Relaxed structures: PdNiSi2

Films of PdNiSi2 with (010) faces were cut to different thicknesses. Each has the bulk's composition, and bare surfaces. Indices refer to the conventional cell of the ordered crystal (Pmn21). The in-plane lattice was held at the bulk's, and all atoms relaxed.

The (010) surface of PdNiSi2 (Pmn21), 5.4 Å film, relaxed in r2SCAN (VASP):
8
Lattice="5.8896 0 0 0 3.3863 0 0 0 17.4871" pbc="T T F"
Si 0.549 1.693 6.613
Pd 4.048 1.693 7.306
Ni 1.758 0 7.516
Si 5.424 0 8.315
Si 2.479 1.693 9.172
Ni 4.703 1.693 9.972
Pd 1.103 0 10.181
Si 3.494 0 10.874

The (010) surface of PdNiSi2 (Pmn21), 10.7 Å film, relaxed in r2SCAN (VASP):
16
Lattice="5.8896 0 0 0 3.3863 0 0 0 22.8531" pbc="T T F"
Si 0.583 1.693 6.64
Pd 4.079 1.693 7.27
Ni 1.757 0 7.553
Si 5.374 0 8.28
Si 2.579 1.693 9.103
Pd 1.055 0 10.113
Ni 4.735 1.693 10.094
Si 3.395 0 10.971
Si 0.451 1.693 11.883
Pd 4 1.693 12.74
Ni 1.79 0 12.759
Si 5.524 0 13.75
Si 2.429 1.693 14.573
Ni 4.702 1.693 15.3
Pd 1.135 0 15.584
Si 3.528 0 16.213

The (010) surface of PdNiSi2 (Pmn21), 16.1 Å film, relaxed in r2SCAN (VASP):
24
Lattice="5.8896 0 0 0 3.3863 0 0 0 28.2191" pbc="T T F"
Si 0.6 1.693 6.597
Pd 4.098 1.693 7.262
Ni 1.779 0 7.522
Si 5.407 0 8.253
Si 2.568 1.693 9.067
Pd 1.055 0 10.11
Ni 4.732 1.693 10.077
Si 3.394 0 10.947
Si 0.458 1.693 11.838
Pd 4.02 1.693 12.725
Ni 1.779 0 12.783
Si 5.448 0 13.717
Si 2.504 1.693 14.502
Ni 4.724 1.693 15.436
Pd 1.075 0 15.494
Si 3.403 0 16.381
Si 0.449 1.693 17.272
Ni 1.787 0 18.142
Pd 4 1.693 18.109
Si 5.513 0 19.152
Si 2.462 1.693 19.966
Ni 4.723 1.693 20.697
Pd 1.153 0 20.957
Si 3.545 0 21.622
